Relaxed structures: SnSiC2

In SnSiC2, every Sn atom was replaced by Ge or Pb. Each began in the structure of SnSiC2, and the atoms and the lattice relaxed within its symmetry.

GeSiC2 (P3m1), relaxed in PBEsol:
{"group": "P3m1", "cell": {"a": 3.147, "c": 5.179}, "sites": [["C", "1a", 0, 0, 0.3653], ["C", "1c", "2/3", "1/3", 0.8845], ["Ge", "1c", "2/3", "1/3", 0.4996], ["Si", "1a", 0, 0, 0.0006]]}

PbSiC2 (P3m1), relaxed in PBEsol:
{"group": "P3m1", "cell": {"a": 3.375, "c": 5.655}, "sites": [["C", "1a", 0, 0, 0.3322], ["C", "1c", "2/3", "1/3", 0.9089], ["Pb", "1c", "2/3", "1/3", 0.503], ["Si", "1a", 0, 0, 0.0059]]}

PbSiC2 (P3m1), held on the lattice of SnSiC2, relaxed in PBEsol:
{"group": "P3m1", "cell": {"a": 3.313, "c": 5.485}, "sites": [["C", "1a", 0, 0, 0.333], ["C", "1c", "2/3", "1/3", 0.9092], ["Pb", "1c", "2/3", "1/3", 0.5044], ["Si", "1a", 0, 0, 0.0034]]}
